Computed properties of Pd2Au12AlIn (Cmmm)

This crystal was modelled from PdAu6Ga (I4/mmm) by replacing Ga by In, then replacing 50% of the In by Al in an ordered pattern.

How was it computed?
PBEsol: plane-wave DFT (our DFT code), gave the structure
HSE06: hybrid DFT (our DFT code), relaxed for itself
PET-OMAD-S: machine-learned potential, relaxed for itself

Computing times, on virtual CPUs of a shared AMD EPYC server
Method | k-points | One run
PBEsol (our DFT code) | 5×5×5 | 80 s on 1 CPU
MS-PBEl (VASP) | 5×5×5 | not given
r2SCAN (GPAW) | 5×5×5 | not given
HSE06 (our DFT code) | 5×5×5 | 2.9 min on 12 CPUs
PET-OMAD-S | n/a | under 1 s on 1 CPU
One run is the wall time to compute the 16-atom cell from scratch, at fixed geometry with those k-points, plus any analysis of its bands, orbitals and charges, which differs between methods.

PBEsol: This metal's shear constants change too much with the k-mesh or smearing to give. HSE06 tends to make a metal's bands too wide and its moments too large, so a GGA is often nearer to measurement. The density of states is a broadened average over interpolated bands, and can be 20% or more from the value at the Fermi level itself.

Where are the atoms?
{"space_group": "Cmmm (No. 65)", "abc_angstrom": [5.69, 16.603, 5.66], "angles": [90, 90, 90], "sites": [["Al", "2b", 0, 0.5, 0], ["In", "2d", 0, 0, 0.5], ["Pd", "2a", 0, 0, 0], ["Pd", "2c", 0, 0.5, 0.5], ["Au", "4i", 0, 0.2443, 0], ["Au", "4j", 0, 0.2529, 0.5], ["Au", "16r", 0.2543, 0.1214, 0.2469]]}

What does the calculation predict?
Formation energy (eV/atom): PBEsol gives −0.177, HSE06 gives −0.204, PET-OMAD-S gives −0.182
Volume per atom (Å³): PBEsol gives 16.71, HSE06 gives 17.18, PET-OMAD-S gives 16.61
Bulk modulus (GPa): PBEsol gives 168, PET-OMAD-S gives 159
Density of states within 0.4 eV of E_F (states/eV per atom): PBEsol gives 0.34, HSE06 gives 0.27

It has no band gap in PBEsol. It has none in HSE06 either.

What is known of its stability?
At 0 K, PBEsol finds no imaginary vibration at the zone centre. Its PBEsol energy of mixing from PdAu6In and PdAu6Al in the I4/mmm structure is +6 meV/atom.